HgTe2I (Pmma)

This crystal was modelled from AuTe2I (Pmma) by replacing Au by Hg.

Structure relaxed by PBEsol in the program VASP. Relaxed separately: the machine-learned potential PET-MAD-S 1.6.

Computing times, on virtual CPUs of a shared server
Method | k-points | One run
PBEsol (VASP) | 3×9×8 | 2.9 min on 1 CPU
r2SCAN (VASP) | 3×9×8 | 4.7 min on 2 CPUs
PET-MAD-S 1.6 | n/a | under 1 s on 1 CPU
One run is the wall time to compute the 8-atom cell from scratch, at fixed geometry with those k-points, plus any analysis of its bands, orbitals and charges, which differs between methods.

A machine-learned potential finds that this structure, once disturbed, distorts and gains at least 92 meV per atom. The density of states is a broadened average over interpolated bands, and can be 20% or more from the value at the Fermi level itself. The formation energy's elemental references include the I2 molecule.

Formation energy (eV/atom): PBEsol gives −0.122, PET-MAD-S 1.6 gives −0.137
Volume per atom (Å³): PBEsol gives 32.49, PET-MAD-S 1.6 gives 34.83
Density of states at E_F (states/eV per atom): PBEsol gives 0.42

It has no band gap in PBEsol, and the states at the Fermi level are mainly Te p.

At 0 K, PET-MAD-S 1.6 finds almost no stiffness against one strain.

The crystal is orthorhombic (Pmma). Its primitive cell in POSCAR format:
HgTe2I
1.0
0 11.8979 0
4.2455 0 0
0 0 -5.1461
Te I Hg
4 2 2
Direct
0.5864 0.5 0.1704
0.4136 0.5 0.8296
0.9136 0.5 0.1704
0.0864 0.5 0.8296
0.25 0 0.2892
0.75 0 0.7108
0.5 0 0.5
0 0 0.5